Relaxed structures: ScNbO4

In ScNbO4, every Sc atom was replaced by Al, Ti or La. Each began in the structure of ScNbO4, and the atoms and the lattice relaxed within its symmetry.

TiNbO4 (P-4m2), spin-polarized, unstable to distortion according to a learned potential, relaxed in PBEsol (VASP):
{"group": "P-4m2", "cell": {"a": 3.449, "c": 5.07}, "sites": [["Nb", "1a", 0, 0, 0], ["O", "2g", 0, 0.5, 0.3151], ["O", "2g", 0, 0.5, 0.8165], ["Ti", "1c", 0.5, 0.5, 0.5]]}

TiNbO4 (P-4m2), held on the lattice of ScNbO4, spin-polarized, relaxed in PBEsol (VASP):
{"group": "P-4m2", "cell": {"a": 3.482, "c": 5.159}, "sites": [["Nb", "1a", 0, 0, 0], ["O", "2g", 0, 0.5, 0.3218], ["O", "2g", 0, 0.5, 0.8247], ["Ti", "1c", 0.5, 0.5, 0.5]]}
